Relaxed structures: WMoS3Se

In WMoS3Se, every Mo atom was replaced by Ti, Zr or Hf. Each began in the structure of WMoS3Se, and the atoms and the lattice relaxed within its symmetry.

WMoS3Se (P3m1), relaxed in LDA (VASP):
{"group": "P3m1", "cell": {"a": 3.16, "c": 12.27}, "sites": [["Mo", "1b", "1/3", "2/3", 0.2525], ["S", "1b", "1/3", "2/3", 0.6169], ["S", "1c", "2/3", "1/3", 0.1267], ["S", "1c", "2/3", "1/3", 0.3785], ["Se", "1b", "1/3", "2/3", 0.8829], ["W", "1c", "2/3", "1/3", 0.7427]]}

WMoS3Se (P3m1), relaxed in r2SCAN+rVV10 (VASP):
{"group": "P3m1", "cell": {"a": 3.203, "c": 12.609}, "sites": [["Mo", "1b", "1/3", "2/3", 0.2528], ["S", "1b", "1/3", "2/3", 0.6207], ["S", "1c", "2/3", "1/3", 0.1302], ["S", "1c", "2/3", "1/3", 0.3754], ["Se", "1b", "1/3", "2/3", 0.8783], ["W", "1c", "2/3", "1/3", 0.7427]]}

WTiS3Se (P3m1), relaxed in r2SCAN+D3(BJ) (VASP):
{"group": "P3m1", "cell": {"a": 3.278, "c": 12.304}, "sites": [["S", "1b", "1/3", "2/3", 0.62], ["S", "1c", "2/3", "1/3", 0.1302], ["S", "1c", "2/3", "1/3", 0.3751], ["Se", "1b", "1/3", "2/3", 0.8793], ["Ti", "1b", "1/3", "2/3", 0.253], ["W", "1c", "2/3", "1/3", 0.7423]]}

WTiS3Se (P3m1), relaxed in LDA (VASP):
{"group": "P3m1", "cell": {"a": 3.227, "c": 11.953}, "sites": [["S", "1b", "1/3", "2/3", 0.6159], ["S", "1c", "2/3", "1/3", 0.1268], ["S", "1c", "2/3", "1/3", 0.3782], ["Se", "1b", "1/3", "2/3", 0.8842], ["Ti", "1b", "1/3", "2/3", 0.2528], ["W", "1c", "2/3", "1/3", 0.7421]]}

WZrS3Se (P3m1), relaxed in PBE+D3(BJ) (GPAW):
{"group": "P3m1", "cell": {"a": 3.367, "c": 12.157}, "sites": [["S", "1b", "1/3", "2/3", 0.6207], ["S", "1c", "2/3", "1/3", 0.1191], ["S", "1c", "2/3", "1/3", 0.3854], ["Se", "1b", "1/3", "2/3", 0.8796], ["W", "1c", "2/3", "1/3", 0.7423], ["Zr", "1b", "1/3", "2/3", 0.2528]]}

WZrS3Se (P3m1), relaxed in LDA (VASP):
{"group": "P3m1", "cell": {"a": 3.342, "c": 12.122}, "sites": [["S", "1b", "1/3", "2/3", 0.6213], ["S", "1c", "2/3", "1/3", 0.1193], ["S", "1c", "2/3", "1/3", 0.3853], ["Se", "1b", "1/3", "2/3", 0.879], ["W", "1c", "2/3", "1/3", 0.7423], ["Zr", "1b", "1/3", "2/3", 0.2528]]}

WHfS3Se (P3m1), relaxed in r2SCAN+D3(BJ) (VASP):
{"group": "P3m1", "cell": {"a": 3.373, "c": 12.461}, "sites": [["Hf", "1b", "1/3", "2/3", 0.253], ["S", "1b", "1/3", "2/3", 0.6241], ["S", "1c", "2/3", "1/3", 0.1252], ["S", "1c", "2/3", "1/3", 0.3799], ["Se", "1b", "1/3", "2/3", 0.8752], ["W", "1c", "2/3", "1/3", 0.7425]]}

WHfS3Se (P3m1), relaxed in LDA (VASP):
{"group": "P3m1", "cell": {"a": 3.325, "c": 12.125}, "sites": [["Hf", "1b", "1/3", "2/3", 0.2528], ["S", "1b", "1/3", "2/3", 0.6208], ["S", "1c", "2/3", "1/3", 0.1211], ["S", "1c", "2/3", "1/3", 0.3837], ["Se", "1b", "1/3", "2/3", 0.8794], ["W", "1c", "2/3", "1/3", 0.7423]]}

WHfS3Se (P3m1), relaxed in r2SCAN+rVV10 (VASP):
{"group": "P3m1", "cell": {"a": 3.374, "c": 12.515}, "sites": [["Hf", "1b", "1/3", "2/3", 0.253], ["S", "1b", "1/3", "2/3", 0.6247], ["S", "1c", "2/3", "1/3", 0.1255], ["S", "1c", "2/3", "1/3", 0.3797], ["Se", "1b", "1/3", "2/3", 0.8745], ["W", "1c", "2/3", "1/3", 0.7426]]}

WZrS3Se (P3m1), held on the lattice of WMoS3Se, relaxed in r2SCAN+D3(BJ) (VASP):
{"group": "P3m1", "cell": {"a": 3.2, "c": 12.511}, "sites": [["S", "1b", "1/3", "2/3", 0.6202], ["S", "1c", "2/3", "1/3", 0.1193], ["S", "1c", "2/3", "1/3", 0.3857], ["Se", "1b", "1/3", "2/3", 0.8793], ["W", "1c", "2/3", "1/3", 0.7426], ["Zr", "1b", "1/3", "2/3", 0.2529]]}

WZrS3Se (P3m1), held on the lattice of WMoS3Se, relaxed in PBE+D3(BJ) (GPAW):
{"group": "P3m1", "cell": {"a": 3.182, "c": 12.245}, "sites": [["S", "1b", "1/3", "2/3", 0.6165], ["S", "1c", "2/3", "1/3", 0.1151], ["S", "1c", "2/3", "1/3", 0.3892], ["Se", "1b", "1/3", "2/3", 0.884], ["W", "1c", "2/3", "1/3", 0.7426], ["Zr", "1b", "1/3", "2/3", 0.2526]]}

WZrS3Se (P3m1), held on the lattice of WMoS3Se, relaxed in LDA (VASP):
{"group": "P3m1", "cell": {"a": 3.16, "c": 12.271}, "sites": [["S", "1b", "1/3", "2/3", 0.6175], ["S", "1c", "2/3", "1/3", 0.1156], ["S", "1c", "2/3", "1/3", 0.3887], ["Se", "1b", "1/3", "2/3", 0.8829], ["W", "1c", "2/3", "1/3", 0.7427], ["Zr", "1b", "1/3", "2/3", 0.2526]]}
